Relaxed structures: K2TiF5

Films of K2TiF5 with (100) faces were cut to different thicknesses. Each has the bulk's composition, and bare surfaces. Indices refer to the conventional cell of the ordered crystal (Immm). The in-plane lattice was held at the bulk's, and all atoms relaxed.

K2TiF5 (Immm), spin-polarized, relaxed in PBEsol:
{"group": "Immm", "cell": {"a": 3.976, "b": 5.993, "c": 11.281}, "sites": [["F", "2b", 0, 0.5, 0.5], ["F", "8l", 0, 0.228, 0.1242], ["K", "4i", 0, 0, 0.3268], ["Ti", "2a", 0, 0, 0]]}

K2TiF5 (Immm), spin-polarized, relaxed in HSE06:
{"group": "Immm", "cell": {"a": 4.057, "b": 5.971, "c": 11.478}, "sites": [["F", "2b", 0, 0.5, 0.5], ["F", "8l", 0, 0.2241, 0.1245], ["K", "4i", 0, 0, 0.3282], ["Ti", "2a", 0, 0, 0]]}

The (100) surface of K2TiF5 (Immm), 4.0 Å film, spin-polarized, relaxed in r2SCAN:
16
Lattice="11.3036 0 0 0 5.8857 0 0 0 14.9878" pbc="T T F"
F 0 0 5.735
K 2.185 2.943 6.374
K 9.118 2.943 6.374
F 4.296 1.644 6.906
F 7.008 1.644 6.906
F 4.296 4.241 6.906
F 7.008 4.241 6.906
Ti 5.652 2.943 7.421
Ti 0 0 7.567
F 1.356 1.299 8.081
F 9.948 1.299 8.081
F 1.356 4.587 8.081
F 9.948 4.587 8.081
K 3.467 0 8.614
K 7.837 0 8.614
F 5.652 2.943 9.253

The (100) surface of K2TiF5 (Immm), 4.0 Å film, spin-polarized, relaxed in PBEsol:
16
Lattice="11.281 0 0 0 5.9925 0 0 0 14.9878" pbc="T T F"
F 0 0 6.082
K 2.047 2.996 6.533
K 9.234 2.996 6.533
F 4.238 1.701 6.724
F 7.043 1.701 6.724
F 4.238 4.291 6.724
F 7.043 4.291 6.724
Ti 5.64 2.996 7.02
Ti 0 0 7.967
F 1.402 1.295 8.264
F 9.879 1.295 8.264
F 1.402 4.697 8.264
F 9.879 4.697 8.264
K 3.594 0 8.455
K 7.687 0 8.455
F 5.64 2.996 8.906

The (100) surface of K2TiF5 (Immm), 4.0 Å film, spin-polarized, relaxed in HSE06:
16
Lattice="11.4822 0 0 0 5.9705 0 0 0 14.9878" pbc="T T F"
F 0 0 5.658
K 2.276 2.985 6.384
K 9.207 2.985 6.384
F 4.388 1.688 6.984
F 7.095 1.688 6.984
F 4.388 4.282 6.984
F 7.095 4.282 6.984
Ti 0 0 7.487
Ti 5.741 2.985 7.501
F 1.353 1.297 8.004
F 10.129 1.297 8.004
F 1.353 4.673 8.004
F 10.129 4.673 8.004
K 3.466 0 8.603
K 8.017 0 8.603
F 5.741 2.985 9.33

The (100) surface of K2TiF5 (Immm), 6.0 Å film, spin-polarized, relaxed in r2SCAN:
24
Lattice="11.3036 0 0 0 5.8857 0 0 0 16.9756" pbc="T T F"
F 4.246 1.624 6.432
F 7.058 1.624 6.432
F 4.246 4.261 6.432
F 7.058 4.261 6.432
K 2.012 2.943 6.538
K 9.291 2.943 6.538
F 0 0 6.587
Ti 5.652 2.943 6.567
Ti 0 0 8.488
K 3.714 0 8.488
K 7.59 0 8.488
F 1.453 1.387 8.488
F 9.85 1.387 8.488
F 5.652 2.943 8.488
F 1.453 4.499 8.488
F 9.85 4.499 8.488
F 0 0 10.389
K 2.012 2.943 10.438
Ti 5.652 2.943 10.409
K 9.291 2.943 10.438
F 4.246 1.624 10.544
F 7.058 1.624 10.544
F 4.246 4.261 10.544
F 7.058 4.261 10.544

The (100) surface of K2TiF5 (Immm), 6.0 Å film, spin-polarized, relaxed in PBEsol:
24
Lattice="11.281 0 0 0 5.9925 0 0 0 16.9756" pbc="T T F"
F 4.237 1.675 6.452
F 7.044 1.675 6.452
F 4.237 4.318 6.452
F 7.044 4.318 6.452
F 0 0 6.601
K 2.039 2.996 6.583
Ti 5.64 2.996 6.581
K 9.242 2.996 6.583
Ti 0 0 8.488
K 3.696 0 8.488
K 7.585 0 8.488
F 1.442 1.394 8.488
F 9.839 1.394 8.488
F 5.64 2.996 8.488
F 1.442 4.598 8.488
F 9.839 4.598 8.488
F 0 0 10.375
K 2.039 2.996 10.393
Ti 5.64 2.996 10.395
K 9.242 2.996 10.393
F 4.237 1.675 10.523
F 7.044 1.675 10.523
F 4.237 4.318 10.523
F 7.044 4.318 10.523

The (100) surface of K2TiF5 (Immm), 8.0 Å film, spin-polarized, relaxed in r2SCAN:
32
Lattice="11.3036 0 0 0 5.8857 0 0 0 18.9634" pbc="T T F"
F 0 0 6.37
F 4.229 1.65 6.484
F 7.075 1.65 6.484
K 1.994 2.943 6.453
K 9.31 2.943 6.453
F 4.229 4.235 6.484
F 7.075 4.235 6.484
Ti 5.652 2.943 6.672
Ti 0 0 8.306
K 3.7 0 8.445
K 7.604 0 8.445
F 1.389 1.39 8.399
F 9.915 1.39 8.399
F 1.389 4.496 8.399
F 9.915 4.496 8.399
F 5.652 2.943 8.611
F 0 0 10.353
K 1.952 2.943 10.519
K 9.352 2.943 10.519
F 4.263 1.553 10.564
F 7.04 1.553 10.564
F 4.263 4.333 10.564
F 7.04 4.333 10.564
Ti 5.652 2.943 10.658
Ti 0 0 12.291
K 3.658 0 12.511
K 7.645 0 12.511
F 1.423 1.293 12.479
F 9.881 1.293 12.479
F 1.423 4.593 12.479
F 9.881 4.593 12.479
F 5.652 2.943 12.593

The (100) surface of K2TiF5 (Immm), 8.0 Å film, spin-polarized, relaxed in PBEsol:
32
Lattice="11.281 0 0 0 5.9925 0 0 0 18.9634" pbc="T T F"
F 0 0 6.414
F 4.24 1.678 6.544
F 7.041 1.678 6.544
K 2.044 2.996 6.528
K 9.237 2.996 6.528
F 4.24 4.314 6.544
F 7.041 4.314 6.544
Ti 5.64 2.996 6.748
Ti 0 0 8.325
K 3.689 0 8.444
K 7.592 0 8.444
F 1.402 1.376 8.406
F 9.879 1.376 8.406
F 1.402 4.617 8.406
F 9.879 4.617 8.406
F 5.64 2.996 8.661
F 0 0 10.303
K 1.951 2.996 10.52
K 9.33 2.996 10.52
F 4.238 1.621 10.557
F 7.043 1.621 10.557
Ti 5.64 2.996 10.638
F 4.238 4.372 10.557
F 7.043 4.372 10.557
Ti 0 0 12.216
K 3.596 0 12.436
K 7.685 0 12.436
F 1.4 1.318 12.42
F 9.881 1.318 12.42
F 1.4 4.674 12.42
F 9.881 4.674 12.42
F 5.64 2.996 12.549

The (100) surface of K2TiF5 (Immm), 8.0 Å film, spin-polarized, relaxed in HSE06:
32
Lattice="11.4822 0 0 0 5.9705 0 0 0 18.9634" pbc="T T F"
F 0 0 6.346
F 4.323 1.697 6.487
F 7.16 1.697 6.487
K 2.053 2.985 6.472
K 9.429 2.985 6.472
F 4.323 4.274 6.487
F 7.16 4.274 6.487
Ti 5.741 2.985 6.679
Ti 0 0 8.279
K 3.739 0 8.439
K 7.743 0 8.439
F 1.396 1.392 8.385
F 10.086 1.392 8.385
F 1.396 4.578 8.385
F 10.086 4.578 8.385
F 5.741 2.985 8.612
F 0 0 10.352
K 2.002 2.985 10.524
K 9.481 2.985 10.524
F 4.345 1.593 10.578
F 7.137 1.593 10.578
F 4.345 4.378 10.578
F 7.137 4.378 10.578
Ti 5.741 2.985 10.685
Ti 0 0 12.284
K 3.688 0 12.491
K 7.794 0 12.491
F 1.419 1.289 12.477
F 10.064 1.289 12.477
F 1.419 4.682 12.477
F 10.064 4.682 12.477
F 5.741 2.985 12.617

The (100) surface of K2TiF5 (Immm), 9.9 Å film, spin-polarized, relaxed in r2SCAN:
40
Lattice="11.3036 0 0 0 5.8857 0 0 0 20.9512" pbc="T T F"
F 4.229 1.652 6.382
F 7.075 1.652 6.382
F 4.229 4.233 6.382
F 7.075 4.233 6.382
F 0 0 6.453
K 1.971 2.943 6.491
Ti 5.652 2.943 6.535
K 9.332 2.943 6.491
Ti 0 0 8.403
K 3.72 0 8.378
K 7.583 0 8.378
F 1.441 1.349 8.44
F 9.863 1.349 8.44
F 1.441 4.537 8.44
F 9.863 4.537 8.44
F 5.652 2.943 8.477
F 0 0 10.476
F 4.275 1.562 10.476
F 7.029 1.562 10.476
K 1.927 2.943 10.476
Ti 5.652 2.943 10.476
K 9.377 2.943 10.476
F 4.275 4.323 10.476
F 7.029 4.323 10.476
Ti 0 0 12.548
F 1.441 1.349 12.512
F 9.863 1.349 12.512
F 5.652 2.943 12.474
F 1.441 4.537 12.512
F 9.863 4.537 12.512
K 3.72 0 12.573
K 7.583 0 12.573
Ti 5.652 2.943 14.416
F 0 0 14.498
K 1.971 2.943 14.46
K 9.332 2.943 14.46
F 4.229 1.652 14.569
F 7.075 1.652 14.569
F 4.229 4.233 14.569
F 7.075 4.233 14.569

The (100) surface of K2TiF5 (Immm), 9.9 Å film, spin-polarized, relaxed in PBEsol:
40
Lattice="11.281 0 0 0 5.9925 0 0 0 20.9512" pbc="T T F"
F 4.226 1.685 6.448
F 7.055 1.685 6.448
F 4.226 4.308 6.448
F 7.055 4.308 6.448
F 0 0 6.55
K 2.025 2.996 6.577
Ti 5.64 2.996 6.598
K 9.256 2.996 6.577
K 3.697 0 8.397
K 7.584 0 8.397
Ti 0 0 8.467
F 1.406 1.372 8.487
F 9.875 1.372 8.487
F 5.64 2.996 8.515
F 1.406 4.62 8.487
F 9.875 4.62 8.487
F 0 0 10.476
F 4.242 1.623 10.476
F 7.039 1.623 10.476
K 1.959 2.996 10.476
Ti 5.64 2.996 10.476
K 9.322 2.996 10.476
F 4.242 4.369 10.476
F 7.039 4.369 10.476
F 5.64 2.996 12.436
Ti 0 0 12.484
F 1.406 1.372 12.465
F 9.875 1.372 12.465
F 1.406 4.62 12.465
F 9.875 4.62 12.465
K 3.697 0 12.554
K 7.584 0 12.554
F 0 0 14.401
K 2.025 2.996 14.374
Ti 5.64 2.996 14.353
K 9.256 2.996 14.374
F 4.226 1.685 14.504
F 7.055 1.685 14.504
F 4.226 4.308 14.504
F 7.055 4.308 14.504

The (100) surface of K2TiF5 (Immm), 9.9 Å film, spin-polarized, relaxed in HSE06:
40
Lattice="11.4822 0 0 0 5.9705 0 0 0 20.9512" pbc="T T F"
F 4.319 1.698 6.376
F 7.163 1.698 6.376
F 4.319 4.272 6.376
F 7.163 4.272 6.376
F 0 0 6.457
K 2.033 2.985 6.513
Ti 5.741 2.985 6.527
K 9.45 2.985 6.513
Ti 0 0 8.403
K 3.754 0 8.372
K 7.728 0 8.372
F 1.446 1.354 8.439
F 10.037 1.354 8.439
F 1.446 4.617 8.439
F 10.037 4.617 8.439
F 5.741 2.985 8.467
F 0 0 10.476
F 4.362 1.603 10.476
F 7.12 1.603 10.476
K 1.972 2.985 10.476
Ti 5.741 2.985 10.476
K 9.51 2.985 10.476
F 4.362 4.368 10.476
F 7.12 4.368 10.476
Ti 0 0 12.548
F 1.446 1.354 12.512
F 10.037 1.354 12.512
F 5.741 2.985 12.484
F 1.446 4.617 12.512
F 10.037 4.617 12.512
K 3.754 0 12.579
K 7.728 0 12.579
K 2.033 2.985 14.438
Ti 5.741 2.985 14.424
K 9.45 2.985 14.438
F 0 0 14.494
F 4.319 1.698 14.575
F 7.163 1.698 14.575
F 4.319 4.272 14.575
F 7.163 4.272 14.575
